Relaxed structures: WSSe

Biaxial strain was applied to WSSe in the (0001) plane. Positive strain is tensile. Indices refer to the conventional cell of the ordered crystal (P-3m1). The atoms and the rest of the lattice relaxed, so that the only stress is the imposed one.

WSSe (P-3m1), -2.4% biaxial strain in the (0001) plane, relaxed in PBE+D3(BJ) (VASP):
{"group": "P-3m1", "cell": {"a": 3.139, "c": 12.579}, "sites": [["S", "2d", "1/3", "2/3", 0.6154], ["Se", "2d", "1/3", "2/3", 0.8794], ["W", "2d", "1/3", "2/3", 0.2598]]}

WSSe (P-3m1), -1.2% biaxial strain in the (0001) plane, relaxed in PBE+D3(BJ) (VASP):
{"group": "P-3m1", "cell": {"a": 3.177, "c": 12.525}, "sites": [["S", "2d", "1/3", "2/3", 0.6161], ["Se", "2d", "1/3", "2/3", 0.8788], ["W", "2d", "1/3", "2/3", 0.2597]]}

WSSe (P-3m1), +1.2% biaxial strain in the (0001) plane, relaxed in PBE+D3(BJ) (VASP):
{"group": "P-3m1", "cell": {"a": 3.255, "c": 12.418}, "sites": [["S", "2d", "1/3", "2/3", 0.6174], ["Se", "2d", "1/3", "2/3", 0.8777], ["W", "2d", "1/3", "2/3", 0.2597]]}

WSSe (P-3m1), +2.4% biaxial strain in the (0001) plane, relaxed in PBE+D3(BJ) (VASP):
{"group": "P-3m1", "cell": {"a": 3.293, "c": 12.367}, "sites": [["S", "2d", "1/3", "2/3", 0.618], ["Se", "2d", "1/3", "2/3", 0.8772], ["W", "2d", "1/3", "2/3", 0.2596]]}

WSSe (P-3m1), +2.4% biaxial strain in the (0001) plane, other dimensions held, relaxed in PBE+D3(BJ) (VASP):
{"group": "P-3m1", "cell": {"a": 3.293, "c": 12.47}, "sites": [["S", "2d", "1/3", "2/3", 0.619], ["Se", "2d", "1/3", "2/3", 0.8763], ["W", "2d", "1/3", "2/3", 0.2595]]}
